U4Sb4Bi3As (I-42m)

This crystal was built from USbBi (P4/nmm) by replacing 25% of the Bi by As in an ordered pattern.

How was it computed?
We optimised the atoms and lattice with plane-wave PBEsol in VASP, keeping the symmetry. For comparison we relaxed it with the machine-learned potential PET-OMat-S.

Computing times, on virtual CPUs of a shared Intel Xeon server
Method | k-points | One run
PBEsol (VASP) | 6×6×6 | 3 min on 12 CPUs
PET-OMat-S | n/a | under 1 s on 1 CPU
One run is the wall time to compute the 12-atom cell from scratch, at fixed geometry with those k-points, plus any analysis of its bands, orbitals and charges, which differs between methods.

In compounds of U, Np and Pu the orbital moment opposes the spin and is usually the larger, so a spin moment doesn't compare with a measured moment. Several 5f metals to which DFT gives moments, such as δ-Pu and UAl2, really have no magnetic order. Spin-orbit coupling is left out of the properties listed below, though it is strong in a 5f shell. PBEsol: Without a Hubbard U, the 5f levels lie too near the Fermi level, and PBEsol's volumes for magnetic 5f compounds are typically 4 to 5% below the measured ones. Bulk U4Sb4Bi3As was computed with parallel spins. At its relaxed geometry under PBEsol, one antiparallel start ends within 15 meV per magnetic atom, so the true order is left open.

What does the calculation predict?
Method | Formation energy (eV/atom) | Spin moment per atom (μB) | Volume per atom (Å³) | Bulk modulus (GPa)
PBEsol | −0.084 | 0.61 | 26.09 | n/a
PET-OMat-S | −0.158 | n/a | 27.55 | 70

It has no band gap in PBEsol, and the states at the Fermi level are mainly U f.

What is known of its stability?
At 0 K, PET-OMat-S finds no imaginary vibration in a supercell of 48 atoms. Its PBEsol energy of mixing from USbBi and USbAs in the P4/nmm structure is +19 meV/atom.

Where are the atoms?
The crystal is tetragonal, I-42m (No. 121), with a = 6.053 Å, c = 17.095 Å. Its sites are Sb 8i (0.261, 0.261, 0.1778); As 2a (0, 0, 0); Bi 2b (0, 0, 1/2), 4c (0, 1/2, 0); U 8i (0.264, 0.264, 0.3578).